Relaxed structures: TaWCo4

Films of TaWCo4 with (10-10) faces were cut to different thicknesses. Each has the bulk's composition, and bare surfaces. The in-plane lattice was held at the bulk's, and all atoms relaxed.

TaWCo4 (P63mc), relaxed in PBEsol:
{"group": "P6_3mc", "cell": {"a": 4.658, "c": 7.601}, "sites": [["Co", "2a", 0, 0, 0.0001], ["Co", "6c", 0.1681, 0.3362, 0.7492], ["Ta", "2b", "1/3", "2/3", 0.4339], ["W", "2b", "1/3", "2/3", 0.0683]]}

TaWCo4 (P63mc), relaxed in r2SCAN+rVV10:
{"group": "P6_3mc", "cell": {"a": 4.658, "c": 7.609}, "sites": [["Co", "2a", 0, 0, 0.0001], ["Co", "6c", 0.1679, 0.3358, 0.749], ["Ta", "2b", "1/3", "2/3", 0.4335], ["W", "2b", "1/3", "2/3", 0.0694]]}

The (10-10) surface of TaWCo4 (P63mc), 4.0 Å film, spin-polarized, relaxed in r2SCAN:
12
Lattice="4.671 0 0 0 7.6301 0 0 0 15.7119" pbc="T T F"
Ta 0 0.551 6.451
Co 2.336 2.001 6.551
W 0 3.284 6.97
Co 1.158 5.653 6.962
Co 3.513 5.653 6.962
Co 2.336 0.027 7.622
Co 2.336 3.842 8.09
Co 1.158 1.838 8.75
Co 3.513 1.838 8.75
W 0 7.099 8.742
Co 2.336 5.816 9.161
Ta 0 4.366 9.261

The (10-10) surface of TaWCo4 (P63mc), 4.0 Å film, spin-polarized, relaxed in PBEsol:
12
Lattice="4.6581 0 0 0 7.6008 0 0 0 15.7119" pbc="T T F"
Ta 0 0.449 6.536
Co 2.329 2.058 6.514
W 0 3.316 6.897
Co 1.142 5.632 7.22
Co 3.516 5.632 7.22
Co 2.329 0.014 7.62
Co 2.329 3.815 8.092
Co 1.142 1.832 8.492
Co 3.516 1.832 8.492
W 0 7.117 8.815
Ta 0 4.249 9.176
Co 2.329 5.859 9.198

The (10-10) surface of TaWCo4 (P63mc), 4.0 Å film, spin-polarized, relaxed in r2SCAN+rVV10:
12
Lattice="4.6587 0 0 0 7.6077 0 0 0 15.7119" pbc="T T F"
Ta 0 0.546 6.45
Co 2.329 1.999 6.548
W 0 3.274 6.965
Co 1.156 5.635 6.963
Co 3.503 5.635 6.963
Co 2.329 0.028 7.622
Co 2.329 3.832 8.09
Co 1.156 1.831 8.749
Co 3.503 1.831 8.749
W 0 7.077 8.747
Co 2.329 5.803 9.164
Ta 0 4.35 9.262

The (10-10) surface of TaWCo4 (P63mc), 8.1 Å film, relaxed in r2SCAN:
24
Lattice="4.671 0 0 0 7.6301 0 0 0 19.746" pbc="T T F"
Co 2.336 1.93 6.428
Ta 0 0.5 6.684
W 0 3.308 6.785
Co 1.098 5.717 7.272
Co 3.573 5.717 7.272
Co 2.336 3.835 7.767
Co 2.336 7.613 7.773
Co 1.176 1.918 8.465
Co 3.495 1.918 8.465
Co 2.336 5.721 9.235
W 0 7.126 9.221
Ta 0 4.292 9.287
Ta 2.336 0.477 10.459
Co 0 1.906 10.511
W 2.336 3.311 10.525
Co 1.16 5.734 11.281
Co 3.511 5.734 11.281
Co 0 0.019 11.979
Co 0 3.798 11.973
Co 1.238 1.902 12.474
Co 3.433 1.902 12.474
W 2.336 7.124 12.961
Ta 2.336 4.315 13.062
Co 0 5.745 13.318

The (10-10) surface of TaWCo4 (P63mc), 8.1 Å film, relaxed in PBEsol:
24
Lattice="4.6581 0 0 0 7.6008 0 0 0 19.746" pbc="T T F"
Co 2.329 1.924 6.436
Ta 0 0.493 6.69
W 0 3.298 6.794
Co 1.097 5.695 7.275
Co 3.562 5.695 7.275
Co 2.329 3.818 7.782
Co 2.329 7.587 7.78
Co 1.168 1.908 8.47
Co 3.49 1.908 8.47
Co 2.329 5.699 9.238
W 0 7.099 9.225
Ta 0 4.281 9.288
Ta 2.329 0.481 10.458
Co 0 1.899 10.508
W 2.329 3.298 10.521
Co 1.161 5.709 11.276
Co 3.498 5.709 11.276
Co 0 0.018 11.964
Co 0 3.787 11.966
Co 1.232 1.895 12.471
Co 3.426 1.895 12.471
W 2.329 7.098 12.952
Ta 2.329 4.293 13.056
Co 0 5.725 13.31

The (10-10) surface of TaWCo4 (P63mc), 8.1 Å film, relaxed in r2SCAN+rVV10:
24
Lattice="4.6587 0 0 0 7.6077 0 0 0 19.746" pbc="T T F"
Co 2.329 1.925 6.434
Ta 0 0.498 6.685
W 0 3.298 6.787
Co 1.095 5.7 7.274
Co 3.563 5.7 7.274
Co 2.329 3.823 7.775
Co 2.329 7.591 7.778
Co 1.172 1.912 8.471
Co 3.487 1.912 8.471
Co 2.329 5.705 9.236
W 0 7.106 9.226
Ta 0 4.281 9.288
Ta 2.329 0.477 10.458
Co 0 1.901 10.51
W 2.329 3.302 10.52
Co 1.158 5.716 11.275
Co 3.501 5.716 11.275
Co 0 0.019 11.971
Co 0 3.787 11.968
Co 1.234 1.896 12.472
Co 3.425 1.896 12.472
W 2.329 7.102 12.959
Ta 2.329 4.301 13.061
Co 0 5.729 13.312

The (10-10) surface of TaWCo4 (P63mc), 12.1 Å film, relaxed in r2SCAN:
36
Lattice="4.671 0 0 0 7.6301 0 0 0 23.78" pbc="T T F"
Co 2.336 1.927 6.431
Ta 0 0.495 6.687
W 0 3.301 6.787
Co 1.105 5.72 7.234
Co 3.566 5.72 7.234
Co 2.336 3.837 7.756
Co 2.336 7.62 7.769
Co 1.18 1.921 8.467
Co 3.491 1.921 8.467
Co 2.336 5.745 9.19
W 0 7.128 9.238
Ta 0 4.307 9.274
Ta 2.336 0.487 10.544
Co 0 1.885 10.489
W 2.336 3.306 10.555
Co 1.182 5.727 11.24
Co 3.489 5.727 11.24
Co 0 3.804 11.879
Co 0 7.619 11.901
Co 1.182 1.912 12.54
Co 3.489 1.912 12.54
Ta 2.336 4.302 13.236
W 2.336 7.121 13.225
Co 0 5.7 13.291
Ta 0 0.492 14.506
W 0 3.313 14.542
Co 2.336 1.93 14.591
Co 1.18 5.736 15.313
Co 3.491 5.736 15.313
Co 2.336 0.022 16.024
Co 2.336 3.805 16.011
Co 1.105 1.905 16.546
Co 3.566 1.905 16.546
W 0 7.116 16.993
Ta 0 4.31 17.093
Co 2.336 5.742 17.349

The (10-10) surface of TaWCo4 (P63mc), 12.1 Å film, relaxed in PBEsol:
36
Lattice="4.6581 0 0 0 7.6008 0 0 0 23.78" pbc="T T F"
Co 2.329 1.923 6.445
Ta 0 0.488 6.701
W 0 3.292 6.802
Co 1.102 5.697 7.244
Co 3.556 5.697 7.244
Co 2.329 3.82 7.778
Co 2.329 7.592 7.78
Co 1.173 1.909 8.479
Co 3.485 1.909 8.479
Co 2.329 5.719 9.199
W 0 7.102 9.247
Ta 0 4.292 9.281
Ta 2.329 0.487 10.544
Co 0 1.88 10.494
W 2.329 3.302 10.561
Co 1.181 5.704 11.239
Co 3.477 5.704 11.239
Co 0 3.792 11.881
Co 0 7.593 11.899
Co 1.181 1.904 12.541
Co 3.477 1.904 12.541
Ta 2.329 4.287 13.236
W 2.329 7.102 13.219
Co 0 5.68 13.286
Ta 0 0.492 14.499
W 0 3.301 14.533
Co 2.329 1.919 14.581
Co 1.173 5.709 15.301
Co 3.485 5.709 15.301
Co 2.329 0.019 16.002
Co 2.329 3.792 16
Co 1.102 1.896 16.536
Co 3.556 1.896 16.536
W 0 7.092 16.978
Ta 0 4.288 17.079
Co 2.329 5.723 17.335

The (10-10) surface of TaWCo4 (P63mc), 12.1 Å film, relaxed in r2SCAN+rVV10:
36
Lattice="4.6587 0 0 0 7.6077 0 0 0 23.78" pbc="T T F"
Co 2.329 1.923 6.443
Ta 0 0.494 6.692
W 0 3.291 6.795
Co 1.102 5.703 7.242
Co 3.556 5.703 7.242
Co 2.329 3.825 7.77
Co 2.329 7.598 7.78
Co 1.176 1.914 8.479
Co 3.482 1.914 8.479
Co 2.329 5.728 9.196
W 0 7.108 9.245
Ta 0 4.295 9.281
Ta 2.329 0.486 10.547
Co 0 1.88 10.495
W 2.329 3.297 10.557
Co 1.179 5.709 11.241
Co 3.479 5.709 11.241
Co 0 3.793 11.88
Co 0 7.597 11.9
Co 1.179 1.906 12.539
Co 3.479 1.906 12.539
Ta 2.329 4.29 13.233
W 2.329 7.101 13.223
Co 0 5.684 13.285
Ta 0 0.491 14.5
W 0 3.304 14.535
Co 2.329 1.924 14.584
Co 1.176 5.718 15.301
Co 3.482 5.718 15.301
Co 2.329 0.021 16.01
Co 2.329 3.794 16
Co 1.102 1.899 16.538
Co 3.556 1.899 16.538
W 0 7.095 16.985
Ta 0 4.298 17.088
Co 2.329 5.727 17.337
